Co3Pd (Pmmn)

This crystal was derived from Co3Ni (Pmmn) by replacing Ni by Pd.

We optimised the atoms and lattice with plane-wave PBEsol in our DFT code, keeping the symmetry. We then ran the hybrid HSE06 (our DFT code) and r2SCAN (VASP) on the result. For comparison we relaxed it with the machine-learned potential SevenNet-l3i5.

Computing times, on virtual CPUs of a shared AMD EPYC server
Method | k-points | One run
PBEsol (our DFT code) | 10×8×10 | 94 s on 2 CPUs
r2SCAN (VASP) | 10×8×10 | not given
TASK (VASP) | 10×8×10 | not given
HSE06 (our DFT code) | 8×7×8 | 2.8 min on 16 CPUs
SevenNet-l3i5 | n/a | under 1 s on 1 CPU
PBEsol+DMFT (w2dynamics) | 8×8×8 | not given
One run is the wall time to compute the 8-atom cell from scratch, at fixed geometry with those k-points, plus any analysis of its bands, orbitals and charges, which differs between methods. DMFT's k-points and times are for primitive cells, which can have fewer atoms, and one run covers its bands and all the iterations of its loop.

HSE06 tends to make a metal's bands too wide and its moments too large, so a GGA is often nearer to measurement. The density of states is a broadened average over interpolated bands, and can be 20% or more from the value at the Fermi level itself. Bulk Co3Pd was computed with parallel spins. At its relaxed geometry under PBEsol, the lower of two antiparallel starts ends about 100 meV per magnetic atom higher, and no other order was tried.

The crystal is orthorhombic (Pmmn). Its primitive cell in JSON:
{"lattice_angstrom": [[4.0798, 0.0, 0.0], [0.0, 5.0989, 0.0], [0.0, 0.0, 4.4496]], "species": ["Co", "Co", "Co", "Co", "Co", "Co", "Pd", "Pd"], "fractional": [[0.5, 0.5, 0.1908], [0.0, 0.0, 0.8092], [0.5, 0.7524, 0.6579], [0.0, 0.7476, 0.3421], [0.5, 0.2476, 0.6579], [0.0, 0.2524, 0.3421], [0.5, 0.0, 0.1577], [0.0, 0.5, 0.8423]]}

At 0 K, SevenNet-l3i5 finds a vibration that is very soft or unstable. In PBEsol it is unstable against its elements.

Property | PBEsol | HSE06 | SevenNet-l3i5 | r2SCAN
Formation energy (eV/atom) | 0.046 | n/a | 0.056 | n/a
Spin moment per atom (μB) | 1.38 | 1.55 | n/a | 1.47
Volume per atom (Å³) | 11.57 | n/a | 12.43 | n/a
Density of states at E_F (states/eV per atom) | 0.72 | 0.33 | n/a | 0.52

It has no band gap in PBEsol, and the states at the Fermi level are mainly Co d. It has none in HSE06 either. Dynamical mean-field theory (PBEsol+DMFT in w2dynamics; U = 7.3 eV and J = 0.88 eV on Co d; U = 5.1 eV and J = 0.7 eV on Pd d) describes the paramagnet at 600 K. Such results depend on U and J. The paramagnet is a metal whose quasiparticles are damped, so its mass enhancement is rough. It has a mass enhancement of 2.8 and unscreened d moments of up to 1.1 μB.